Relaxed structures: W5S7Se3

In W5S7Se3, one Se atom in 9 (site 3 of 3) was replaced by Br or Te. All runs used one cell of 45 atoms, in which the atoms and the lattice relaxed.

W5S7Se3 (Cm), relaxed in rVV10:
{"group": "Cm", "cell": {"a": 12.841, "b": 3.258, "c": 14.68, "beta": 108.08}, "sites": [["S", "2a", 0.0505, 0.5, 0.3477], ["S", "2a", 0.152, 0, 0.5451], ["S", "2a", 0.184, 0, 0.1204], ["S", "2a", 0.2826, 0.5, 0.3159], ["S", "2a", 0.3541, 0, 0.9509], ["S", "2a", 0.4501, 0.5, 0.1496], ["S", "2a", 0.4791, 0.5, 0.719], ["Se", "2a", 0.096, 0.5, 0.9182], ["Se", "2a", 0.2364, 0.5, 0.7491], ["Se", "2a", 0.396, 0, 0.5156], ["W", "2a", 0.0019, 0, 0.0031], ["W", "2a", 0.0996, 0.5, 0.2001], ["W", "2a", 0.2, 0, 0.3971], ["W", "2a", 0.2995, 0.5, 0.5986], ["W", "2a", 0.399, 0, 0.8011]]}

W5S7Se3 (Cm), relaxed in r2SCAN+D3(BJ)-ATM:
{"group": "Cm", "cell": {"a": 12.924, "b": 3.212, "c": 14.531, "beta": 108.66}, "sites": [["S", "2a", 0.0532, 0.5, 0.3475], ["S", "2a", 0.1543, 0, 0.5449], ["S", "2a", 0.1815, 0, 0.1206], ["S", "2a", 0.2801, 0.5, 0.3163], ["S", "2a", 0.3567, 0, 0.9506], ["S", "2a", 0.453, 0.5, 0.1492], ["S", "2a", 0.4768, 0.5, 0.7192], ["Se", "2a", 0.0926, 0.5, 0.9182], ["Se", "2a", 0.2399, 0.5, 0.749], ["Se", "2a", 0.3924, 0, 0.5161], ["W", "2a", 0.0021, 0, 0.0028], ["W", "2a", 0.0998, 0.5, 0.2001], ["W", "2a", 0.2001, 0, 0.3972], ["W", "2a", 0.2994, 0.5, 0.5987], ["W", "2a", 0.3991, 0, 0.801]]}

Br substituting for Se (site 3 of 3) in W5S7Se3 (Cm), 1 in 9, relaxed in r2SCAN+D3(BJ):
45
Lattice="6.3964 -4.81 -0.0306 6.3964 4.81 -0.0306 -4.5744 0 13.7597" pbc="T T T"
W 6.402 -1.633 0.017
W 0.016 0 0.035
W 6.402 1.633 0.017
S 8.183 -1.612 1.625
S 8.183 1.612 1.625
S 1.787 0 1.658
S 5.079 -1.615 2.012
S 11.484 0 1.987
S 5.079 1.615 2.012
W 6.753 -3.207 2.717
W 6.744 0 2.693
W 6.753 3.207 2.717
S 2.148 -1.604 4.343
S 8.534 0 4.298
S 2.148 1.604 4.343
S 5.461 -3.206 4.743
S 5.463 0 4.731
S 5.461 3.206 4.743
W 7.13 -1.604 5.423
W 7.13 1.604 5.423
W 0.735 0 5.452
Se 2.676 -3.209 7.079
Se 2.675 0 7.08
Se 2.676 3.209 7.079
S 5.854 -1.604 7.456
S -0.538 0 7.489
S 5.854 1.604 7.456
W 1.091 -1.607 8.222
W 7.484 0 8.186
W 1.091 1.607 8.222
S 2.834 -1.606 9.863
S 9.216 0 9.85
S 2.834 1.606 9.863
Se -0.382 -1.598 10.288
Se 6.032 0 10.263
Se -0.382 1.598 10.288
W 1.447 -3.192 11.016
W 1.439 0 10.972
W 1.447 3.192 11.016
Se 3.419 -3.215 12.608
Br 3.519 0 12.583
Se 3.419 3.215 12.608
S 0.229 0 13.049
S 0.186 -3.209 13.066
S 0.186 3.209 13.066

Br substituting for Se (site 3 of 3) in W5S7Se3 (Cm), 1 in 9, relaxed in rVV10:
45
Lattice="6.4365 -4.8824 -0.0293 6.4365 4.8824 -0.0293 -4.5993 0 13.9634" pbc="T T T"
W 6.441 -1.656 0.022
W 0.015 0 0.038
W 6.441 1.656 0.022
S 8.248 -1.635 1.653
S 1.813 0 1.684
S 8.248 1.635 1.653
S 5.093 -1.639 2.045
S 11.54 0 2.021
S 5.093 1.639 2.045
W 6.784 0 2.736
W 6.793 -3.256 2.759
W 6.793 3.256 2.759
S 2.177 -1.628 4.406
S 8.604 0 4.364
S 2.177 1.628 4.406
S 5.481 -3.255 4.814
S 5.483 0 4.803
S 5.481 3.255 4.814
W 7.177 -1.628 5.503
W 0.741 0 5.531
W 7.177 1.628 5.503
Se 2.721 -3.257 7.183
Se 2.72 0 7.184
Se 2.721 3.257 7.183
S 5.882 -1.627 7.566
S -0.552 0 7.597
S 5.882 1.627 7.566
W 1.101 -1.631 8.343
W 7.534 0 8.309
W 1.101 1.631 8.343
S 2.865 -1.628 10.013
S 9.287 0 10.001
S 2.865 1.628 10.013
Se -0.41 -1.623 10.439
Se 6.048 0 10.416
Se -0.41 1.623 10.439
W 1.445 0 11.136
W 1.458 -3.238 11.181
W 1.458 3.238 11.181
Se 3.468 -3.263 12.799
Br 3.574 0 12.776
Se 3.468 3.263 12.799
S 0.219 0 13.243
S 0.177 -3.257 13.262
S 0.177 3.257 13.262

Br substituting for Se (site 3 of 3) in W5S7Se3 (Cm), 1 in 9, relaxed in r2SCAN+D3(BJ)-ATM:
45
Lattice="6.4682 -4.8159 -0.0396 6.4682 4.8159 -0.0396 -4.6449 0 13.7872" pbc="T T T"
W 6.475 -1.637 0.007
W 0.017 0 0.034
W 6.475 1.637 0.007
S 8.255 -1.614 1.619
S 8.255 1.614 1.619
S 1.787 0 1.661
S 5.154 -1.617 2.005
S 11.63 0 1.971
S 5.154 1.617 2.005
W 6.825 -3.211 2.712
W 6.817 0 2.689
W 6.825 3.211 2.712
S 2.148 -1.606 4.35
S 8.606 0 4.296
S 2.148 1.606 4.35
S 5.533 -3.211 4.74
S 5.536 0 4.728
S 5.533 3.211 4.74
W 7.203 -1.606 5.421
W 7.203 1.606 5.421
W 0.735 0 5.46
Se 2.675 -3.213 7.09
Se 2.675 0 7.091
Se 2.675 3.213 7.09
S 5.926 -1.606 7.456
S -0.539 0 7.498
S 5.926 1.606 7.456
W 1.091 -1.608 8.234
W 7.555 0 8.19
W 1.091 1.608 8.234
S 2.834 -1.609 9.876
S 9.287 0 9.855
S 2.834 1.609 9.876
Se -0.382 -1.6 10.303
Se 6.103 0 10.27
Se -0.382 1.6 10.303
W 1.448 -3.196 11.031
W 1.44 0 10.985
W 1.448 3.196 11.031
Se 3.421 -3.22 12.623
Br 3.526 0 12.596
Se 3.421 3.22 12.623
S 0.187 -3.213 13.083
S 0.233 0 13.065
S 0.187 3.213 13.083

Te substituting for Se (site 3 of 3) in W5S7Se3 (Cm), 1 in 9, relaxed in r2SCAN+D3(BJ):
45
Lattice="6.4367 -4.8228 -0.0417 6.4367 4.8228 -0.0417 -4.6272 0 13.8149" pbc="T T T"
W 6.462 -1.625 0.013
W 0.001 0 0.044
W 6.462 1.625 0.013
S 8.219 -1.619 1.645
S 8.219 1.619 1.645
S 1.769 0 1.67
S 5.128 -1.604 2.016
S 11.553 0 1.974
S 5.128 1.604 2.016
W 6.779 -3.218 2.723
W 6.789 0 2.721
W 6.779 3.218 2.723
S 8.575 0 4.321
S 2.133 -1.604 4.362
S 2.133 1.604 4.362
S 5.496 0 4.745
S 5.491 -3.214 4.75
S 5.491 3.214 4.75
W 7.162 -1.608 5.43
W 7.162 1.608 5.43
W 0.721 0 5.475
Se 2.664 -3.211 7.099
Se 2.656 0 7.105
Se 2.664 3.211 7.099
S 5.888 -1.603 7.463
S -0.553 0 7.51
S 5.888 1.603 7.463
W 1.073 -1.61 8.241
W 7.523 0 8.192
W 1.073 1.61 8.241
S 2.812 -1.617 9.887
S 9.252 0 9.855
S 2.812 1.617 9.887
Se -0.386 -1.61 10.316
Se 6.063 0 10.252
Se -0.386 1.61 10.316
W 1.432 -3.217 11.027
W 1.436 0 11.008
W 1.432 3.217 11.027
Se 3.386 -3.237 12.648
Te 3.614 0 12.622
Se 3.386 3.237 12.648
S 0.193 -3.206 13.09
S 0.227 0 13.09
S 0.193 3.206 13.09

Te substituting for Se (site 3 of 3) in W5S7Se3 (Cm), 1 in 9, relaxed in rVV10:
45
Lattice="6.4673 -4.8973 -0.042 6.4673 4.8973 -0.042 -4.6485 0 14.0253" pbc="T T T"
W 6.491 -1.649 0.017
W 0 0 0.048
W 6.491 1.649 0.017
S 8.272 -1.645 1.675
S 1.792 0 1.699
S 8.272 1.645 1.675
S 5.132 -1.629 2.048
S 11.588 0 2.005
S 5.132 1.629 2.048
W 6.808 -3.268 2.766
W 6.819 0 2.763
W 6.808 3.268 2.766
S 2.159 -1.628 4.428
S 8.632 0 4.387
S 2.159 1.628 4.428
S 5.499 -3.264 4.822
S 5.505 0 4.816
S 5.499 3.264 4.822
W 7.197 -1.633 5.511
W 7.197 1.633 5.511
W 0.724 0 5.557
Se 2.707 -3.26 7.206
Se 2.698 0 7.212
Se 2.707 3.26 7.206
S 5.904 -1.628 7.573
S -0.569 0 7.621
S 5.904 1.628 7.573
W 7.562 0 8.314
W 1.079 -1.635 8.365
W 1.079 1.635 8.365
S 2.838 -1.641 10.04
S 9.311 0 10.007
S 2.838 1.641 10.04
Se 6.067 0 10.403
Se -0.416 -1.635 10.471
Se -0.416 1.635 10.471
W 1.439 -3.266 11.195
W 1.441 0 11.178
W 1.439 3.266 11.195
Se 3.428 -3.288 12.845
Te 3.656 0 12.82
Se 3.428 3.288 12.845
S 0.182 -3.255 13.289
S 0.213 0 13.289
S 0.182 3.255 13.289

Te substituting for Se (site 3 of 3) in W5S7Se3 (Cm), 1 in 9, relaxed in r2SCAN+D3(BJ)-ATM:
45
Lattice="6.5121 -4.8288 -0.0561 6.5121 4.8288 -0.0561 -4.7122 0 13.8474" pbc="T T T"
W 6.54 -1.627 -0.003
W 0.003 0 0.044
W 6.54 1.627 -0.003
S 8.293 -1.622 1.635
S 8.293 1.622 1.635
S 1.768 0 1.674
S 11.704 0 1.946
S 5.204 -1.606 2.001
S 5.204 1.606 2.001
W 6.853 -3.223 2.712
W 6.864 0 2.71
W 6.853 3.223 2.712
S 8.646 0 4.315
S 2.128 -1.606 4.37
S 2.128 1.606 4.37
S 5.563 -3.218 4.74
S 5.568 0 4.734
S 5.563 3.218 4.74
W 7.233 -1.61 5.423
W 7.233 1.61 5.423
W 0.716 0 5.482
Se 2.657 -3.216 7.112
Se 2.65 0 7.117
Se 2.657 3.216 7.112
S 5.957 -1.606 7.456
S -0.559 0 7.517
S 5.957 1.606 7.456
W 7.589 0 8.19
W 1.066 -1.612 8.253
W 1.066 1.612 8.253
S 2.804 -1.62 9.901
S 9.319 0 9.855
S 2.804 1.62 9.901
Se -0.394 -1.611 10.33
Se 6.128 0 10.253
Se -0.394 1.611 10.33
W 1.424 -3.221 11.041
W 1.431 0 11.023
W 1.424 3.221 11.041
Te 3.612 0 12.638
Se 3.379 -3.242 12.664
Se 3.379 3.242 12.664
S 0.186 -3.21 13.106
S 0.222 0 13.104
S 0.186 3.21 13.106
